Crystal record: Ga4B3Sb7 (R3)

This crystal was modelled from Ga4Al3As7 (R3; itself made from GaAs by substitution) by replacing Al by B, then replacing As by Sb.

We optimised the atoms and lattice with plane-wave HSE06 in VASP, keeping the symmetry. We then ran SCAN (VASP) on the result. For comparison we relaxed it with r2SCAN (VASP) and the machine-learned potential MACE-MPA-0.

Computing times, on virtual CPUs of a shared Intel Xeon server
Method | k-points | One run
HSE06 (VASP) | 3×3×3 | 8.2 min on 16 CPUs
r2SCAN (VASP) | 4×4×4 | 7.5 min on 1 CPU
SCAN (VASP) | 4×4×4 | 5.9 min on 2 CPUs
MVS (VASP) | 4×4×4 | 5 min on 1 CPU
DD-r2SCANH (VASP) | 2×2×2 | 1.9 min on 6 CPUs
MACE-MPA-0 | n/a | under 1 s on 1 CPU
One run is the wall time to compute the 14-atom cell from scratch, at fixed geometry with those k-points, plus any analysis of its bands, orbitals and charges, which differs between methods. One run of DD-r2SCANH (VASP) leaves out the run for its permittivity. Semilocal runs correct the energies, forces and stresses of HSE06 (VASP) for a coarse k-mesh, and a single run's time leaves them out.

Spin-orbit coupling is left out of the properties listed below, though the crystal holds Sb. The HSE06 k-mesh is coarse, which can put its gap about 0.05 eV off.

data_Ga4B3Sb7
_symmetry_space_group_name_H-M 'R3'
_symmetry_Int_Tables_number 146
_cell_length_a 10.725
_cell_length_b 10.725
_cell_length_c 9.942
_cell_angle_alpha 90
_cell_angle_beta 90
_cell_angle_gamma 120
loop_
_atom_site_label
_atom_site_fract_x
_atom_site_fract_y
_atom_site_fract_z
B1 0.2328 0.1911 0.1916
Ga1 0 0 0.8777
Ga2 0.0904 0.4744 0.1828
Sb1 0.412 0.1554 0.1119
Sb2 0.2813 0.4075 0.0906
Sb3 0 0 0.1416

Ga has 4 Sb at 2.60 to 2.65 Å; B has 4 Sb at 2.28 to 2.36 Å.

Property | Method and value
Band gap (eV) | HSE06 gives 1.10, r2SCAN gives 0.78, SCAN gives 0.66
Formation energy (eV/atom) | HSE06 gives 0.092, r2SCAN gives 0.099, MACE-MPA-0 gives 0.163
Volume per atom (Å³) | HSE06 gives 23.58, r2SCAN gives 23.77, MACE-MPA-0 gives 24.26
Bulk modulus (GPa) | MACE-MPA-0 gives 63
Harmonic-mean hole mass (m_e) | r2SCAN gives 0.13

In HSE06 the gap is indirect; the valence edge is mainly Sb p.

At 0 K, MACE-MPA-0 finds no imaginary vibration at the zone centre. In HSE06 it is unstable against its elements.